Relaxed structures: NbNi5

Hydrostatic pressure was applied to NbNi5. The atoms and the lattice relaxed at each pressure.

NbNi5 (F-43m), relaxed in OFR2 (VASP):
{"group": "F-43m", "cell": {"a": 6.508}, "sites": [["Nb", "4a", 0, 0, 0], ["Ni", "4c", 0.25, 0.25, 0.25], ["Ni", "16e", 0.1244, 0.1244, 0.6244]]}

NbNi5 (F-43m), at 2 GPa, relaxed in r2SCAN (our DFT code):
{"group": "F-43m", "cell": {"a": 6.511}, "sites": [["Nb", "4a", 0, 0, 0], ["Ni", "4c", 0.25, 0.25, 0.25], ["Ni", "16e", 0.1244, 0.1244, 0.6244]]}

NbNi5 (F-43m), at 2 GPa, relaxed in PBEsol (our DFT code):
{"group": "F-43m", "cell": {"a": 6.491}, "sites": [["Nb", "4a", 0, 0, 0], ["Ni", "4c", 0.25, 0.25, 0.25], ["Ni", "16e", 0.1244, 0.1244, 0.6244]]}

NbNi5 (F-43m), at 2 GPa, relaxed in LDA (VASP):
{"group": "F-43m", "cell": {"a": 6.432}, "sites": [["Nb", "4a", 0, 0, 0], ["Ni", "4c", 0.25, 0.25, 0.25], ["Ni", "16e", 0.1244, 0.1244, 0.6244]]}

NbNi5 (F-43m), at 2 GPa, relaxed in OFR2 (VASP):
{"group": "F-43m", "cell": {"a": 6.491}, "sites": [["Nb", "4a", 0, 0, 0], ["Ni", "4c", 0.25, 0.25, 0.25], ["Ni", "16e", 0.1244, 0.1244, 0.6244]]}

NbNi5 (F-43m), at 2 GPa, relaxed in r2SCAN+rVV10 (VASP):
{"group": "F-43m", "cell": {"a": 6.506}, "sites": [["Nb", "4a", 0, 0, 0], ["Ni", "4c", 0.25, 0.25, 0.25], ["Ni", "16e", 0.1243, 0.1243, 0.6243]]}

NbNi5 (F-43m), at 2 GPa, relaxed in HSE06 (our DFT code):
{"group": "F-43m", "cell": {"a": 6.498}, "sites": [["Nb", "4a", 0, 0, 0], ["Ni", "4c", 0.25, 0.25, 0.25], ["Ni", "16e", 0.1245, 0.1245, 0.6245]]}

NbNi5 (F-43m), at 4 GPa, relaxed in r2SCAN (our DFT code):
{"group": "F-43m", "cell": {"a": 6.493}, "sites": [["Nb", "4a", 0, 0, 0], ["Ni", "4c", 0.25, 0.25, 0.25], ["Ni", "16e", 0.1244, 0.1244, 0.6244]]}

NbNi5 (F-43m), at 4 GPa, relaxed in PBEsol (our DFT code):
{"group": "F-43m", "cell": {"a": 6.474}, "sites": [["Nb", "4a", 0, 0, 0], ["Ni", "4c", 0.25, 0.25, 0.25], ["Ni", "16e", 0.1244, 0.1244, 0.6244]]}

NbNi5 (F-43m), at 4 GPa, relaxed in LDA (VASP):
{"group": "F-43m", "cell": {"a": 6.416}, "sites": [["Nb", "4a", 0, 0, 0], ["Ni", "4c", 0.25, 0.25, 0.25], ["Ni", "16e", 0.1244, 0.1244, 0.6244]]}

NbNi5 (F-43m), at 4 GPa, relaxed in OFR2 (VASP):
{"group": "F-43m", "cell": {"a": 6.473}, "sites": [["Nb", "4a", 0, 0, 0], ["Ni", "4c", 0.25, 0.25, 0.25], ["Ni", "16e", 0.1244, 0.1244, 0.6244]]}

NbNi5 (F-43m), at 4 GPa, relaxed in r2SCAN+rVV10 (VASP):
{"group": "F-43m", "cell": {"a": 6.489}, "sites": [["Nb", "4a", 0, 0, 0], ["Ni", "4c", 0.25, 0.25, 0.25], ["Ni", "16e", 0.1243, 0.1243, 0.6243]]}

NbNi5 (F-43m), at 4 GPa, relaxed in HSE06 (our DFT code):
{"group": "F-43m", "cell": {"a": 6.48}, "sites": [["Nb", "4a", 0, 0, 0], ["Ni", "4c", 0.25, 0.25, 0.25], ["Ni", "16e", 0.1245, 0.1245, 0.6245]]}

NbNi5 (F-43m), at 6 GPa, relaxed in LDA (VASP):
{"group": "F-43m", "cell": {"a": 6.401}, "sites": [["Nb", "4a", 0, 0, 0], ["Ni", "4c", 0.25, 0.25, 0.25], ["Ni", "16e", 0.1244, 0.1244, 0.6244]]}

NbNi5 (F-43m), at 6 GPa, relaxed in OFR2 (VASP):
{"group": "F-43m", "cell": {"a": 6.456}, "sites": [["Nb", "4a", 0, 0, 0], ["Ni", "4c", 0.25, 0.25, 0.25], ["Ni", "16e", 0.1244, 0.1244, 0.6244]]}

NbNi5 (F-43m), at 6 GPa, relaxed in r2SCAN+rVV10 (VASP):
{"group": "F-43m", "cell": {"a": 6.472}, "sites": [["Nb", "4a", 0, 0, 0], ["Ni", "4c", 0.25, 0.25, 0.25], ["Ni", "16e", 0.1243, 0.1243, 0.6243]]}

NbNi5 (F-43m), at 6 GPa, relaxed in HSE06 (our DFT code):
{"group": "F-43m", "cell": {"a": 6.463}, "sites": [["Nb", "4a", 0, 0, 0], ["Ni", "4c", 0.25, 0.25, 0.25], ["Ni", "16e", 0.1245, 0.1245, 0.6245]]}
